Crystal record: Ba3OsRu2Rh3P6 (F222)

This crystal was derived from BaRuRhP2 (I-4m2) by replacing 33.3% of the Ru by Os in an ordered pattern.

How was it computed?
Our DFT code relaxed the cell in r2SCAN, with our DFT code's soft PAW datasets, plane waves to 500 eV, Gaussian smearing of 0.1 eV. A copy was also relaxed with the hybrid HSE06 (our DFT code) and PBEsol (our DFT code).

Computing times, on virtual CPUs of a shared AMD EPYC server
Method | k-points | One run
r2SCAN (our DFT code) | 7×7×7 | 2.9 min on 2 CPUs
r2SCAN (VASP) | 7×7×7 | not given
PBEsol (our DFT code) | 7×7×7 | 3.1 min on 1 CPU
r2SCAN+SOC (our DFT code) | 7×7×7 | 2.8 min on 6 CPUs
HSE06 (our DFT code) | 7×7×7 | 1.9 min on 16 CPUs
HSEsol (our DFT code) | 7×7×7 | 1.8 min on 16 CPUs
One run is the wall time to compute the 15-atom cell from scratch, at fixed geometry with those k-points, plus any analysis of its bands, orbitals and charges, which differs between methods.

The formation energy's elemental references include orthorhombic P. HSE06 tends to make a metal's bands too wide and its moments too large, so a GGA is often nearer to measurement. The density of states is a broadened average over interpolated bands, and can be 20% or more from the value at the Fermi level itself. The k-mesh alone can make changes of about 3% in the density of states, so its trend here is hardly resolved.

Where are the atoms?
The crystal is orthorhombic (F222). Its primitive cell in extended XYZ format, in Å:
15
Lattice="-3.9832 -3.9832 0 -1.9916 -1.9916 6.2992 -7.9665 3.9834 0" pbc="T T T"
P -11.943 0 4.357
P -7.966 -3.983 4.349
P -7.973 0 4.357
P -5.975 1.999 1.942
P -9.958 1.985 1.942
P -5.975 -1.992 1.95
Os -9.958 0 3.15
Ru -5.976 -3.982 3.15
Ru -5.974 -0.001 3.15
Rh -7.966 1.992 3.15
Rh -3.986 -1.988 3.15
Rh -7.963 -1.995 3.15
Ba -3.983 -3.983 0
Ba -3.983 0 0
Ba -7.966 0 0

What does the calculation predict?
Property | Method and value
Formation energy (eV/atom) | r2SCAN gives −1.093, HSE06 gives −1.133, PBEsol gives −1.004
Volume per atom (Å³) | r2SCAN gives 19.99, HSE06 gives 19.71, PBEsol gives 19.35
Bulk modulus (GPa) | PBEsol gives 102
Density of states within 0.4 eV of E_F (states/eV per atom) | r2SCAN gives 0.36, HSE06 gives 0.29, PBEsol gives 0.40

It has no band gap in r2SCAN. It has none in HSE06 or HSEsol either.

What is known of its stability?
At 0 K, PBEsol finds no imaginary vibration at the zone centre.